Relaxed structures: Au

One point defect at a time was put into strained Au: Au vacancy; C interstitial. The perfect cell has 27 atoms. Its lattice was held, and the atoms relaxed.

A neutral Au vacancy in Au (I4/mmm), under +1.6% of biaxial strain in the (001) plane, 27-atom cell, relaxed in PBEsol (VASP):
{"group": "I4/mmm", "cell": {"a": 8.794, "c": 11.877}, "sites": [["Au", "4e", 0, 0, 0.3326], ["Au", "8h", 0.1676, 0.1676, 0.5], ["Au", "8i", 0, 0.3305, 0], ["Au", "16m", 0.1631, 0.1631, 0.163], ["Au", "16n", 0, 0.3329, 0.3325]]}

A neutral C interstitial in Au (I4/mmm), under +1.6% of biaxial strain in the (001) plane, 27-atom cell, relaxed in PBEsol (VASP):
{"group": "I4/mmm", "cell": {"a": 8.794, "c": 11.877}, "sites": [["Au", "2b", 0, 0, 0.5], ["Au", "4e", 0, 0, 0.1777], ["Au", "8h", 0.1731, 0.1731, 0], ["Au", "8j", 0, 0.3335, 0.5], ["Au", "16m", 0.167, 0.167, 0.3345], ["Au", "16n", 0, 0.3344, 0.1674], ["C", "2a", 0, 0, 0]]}
